Relaxed structures: Pb2ZrTiO6

In Pb2ZrTiO6, one Pb atom in 8 was replaced by In, Sb or Tl. All runs used one cell of 40 atoms, in which the atoms and the lattice relaxed.

In substituting for Pb in Pb2ZrTiO6 (Pmm2), 1 in 8, spin-polarized, relaxed in PBEsol:
40
Lattice="-8.5675 0 -0.1368 4.1713 0 7.9859 -4.2837 8.0017 -0.0684" pbc="T T T"
O -4.179 2.064 1.743
O -8.462 5.938 1.674
Zr -10.775 5.999 1.712
O -8.452 2.029 1.777
Zr -6.491 2.003 1.78
O -6.122 4.006 1.808
Zr -6.509 6.016 1.801
O -4.168 5.973 1.846
O -6.069 0 1.877
O -1.795 0 1.867
Zr -2.225 1.986 1.87
O -1.838 3.996 1.877
In -4.908 0 3.912
Pb -0.354 0 3.937
O -6.138 1.977 3.869
O -1.87 2.017 3.94
Pb -4.627 4.015 3.856
Pb -0.343 3.986 3.925
O -6.154 5.985 3.871
O -1.855 6.025 3.937
O -8.374 6.009 5.721
Ti -6.625 6.019 5.738
O -1.935 0 5.825
O -4.09 1.993 5.789
Ti -2.341 1.983 5.806
O -6.247 4.004 5.755
O -1.963 3.998 5.824
Ti -2.303 5.948 5.834
O -4.06 5.996 5.805
O 2.368 0 5.875
O 0.224 2.006 5.873
Ti 1.981 2.053 5.903
O -6.244 6.017 7.637
Pb -0.386 0 7.731
O -1.96 1.985 7.706
Pb -4.675 4.031 7.725
O -1.934 6.016 7.718
Pb 3.88 0 7.774
O 2.35 1.986 7.786
Pb -0.391 3.971 7.794

Sb substituting for Pb in Pb2ZrTiO6 (Pmm2), 1 in 8, spin-polarized, relaxed in PBEsol:
40
Lattice="-8.4731 0 -0.1725 4.1565 0 8.072 -4.2366 8.0338 -0.0863" pbc="T T T"
Zr -10.613 6.013 1.639
Zr -6.376 2.021 1.726
O -8.375 5.951 1.673
O -8.35 2.058 1.802
O -4.138 2.082 1.759
Zr -6.421 6.041 1.786
O -1.77 0 1.875
Zr -2.185 1.993 1.872
O -6.088 4.012 1.907
O -4.113 5.976 1.888
O -1.852 4.022 1.993
O -6.007 0 2.054
Pb -4.525 4.094 3.779
Sb -4.952 0 3.93
Pb -0.354 0 3.916
O -6.008 1.871 3.891
Pb -0.289 3.94 3.865
O -6.089 6.035 3.871
O -1.852 1.999 3.957
O -1.771 6.163 3.977
Ti -6.543 6.047 5.747
Ti -2.306 1.987 5.833
Ti -6.457 2.12 5.806
O -6.173 4.031 5.772
O -8.303 6.011 5.779
O -1.91 0 5.881
O 2.42 0 5.891
O -4.066 2.023 5.866
O -1.936 4.003 5.858
Ti -2.22 5.914 5.892
O -3.995 6.018 5.864
O 0.242 2.016 5.95
Pb -0.31 0 7.65
Pb -4.562 4.056 7.689
O -6.159 6.055 7.691
Pb 3.889 0 7.84
O -1.922 1.979 7.778
Pb -0.325 3.978 7.775
O -1.888 6.027 7.788
O 2.349 2.006 7.874

Tl substituting for Pb in Pb2ZrTiO6 (Pmm2), 1 in 8, relaxed in PBEsol:
40
Lattice="-8.5416 0 -0.1021 4.129 0 7.9825 -4.2708 8.0066 -0.0511" pbc="T T T"
O -6.185 0 1.665
O -8.445 2.017 1.748
O -1.797 0 1.84
Zr -6.483 1.999 1.843
O -4.178 1.965 1.847
O -6.1 4.008 1.782
O -1.829 3.999 1.833
O -8.449 6.042 1.796
Zr -6.476 6.008 1.834
O -4.174 5.989 1.799
Zr -2.205 1.999 1.885
Zr -2.212 6.007 1.894
Tl -4.551 0 3.907
O -6.206 2.043 3.898
O -6.149 6 3.899
O -1.936 5.964 3.949
Pb -0.374 0 4.015
O -1.878 2.007 3.951
Pb -4.634 3.994 3.956
Pb -0.363 4.013 4.007
O -1.961 0 5.846
O -4.089 2.027 5.812
O -6.224 4.004 5.781
O -1.953 4.003 5.833
O -8.36 5.979 5.761
Ti -6.598 5.992 5.802
O -4.093 6.006 5.804
Ti -2.335 6.037 5.837
O 2.269 0 5.903
Ti -2.327 2.014 5.853
O 0.178 2.001 5.855
Ti 1.936 1.97 5.889
O -1.957 2.03 7.724
Pb -4.731 3.979 7.748
O -6.228 5.977 7.673
O -1.969 5.996 7.73
Pb -0.445 0 7.817
O 2.302 2.011 7.781
Pb -0.46 4.027 7.799
Pb 3.86 0 7.876
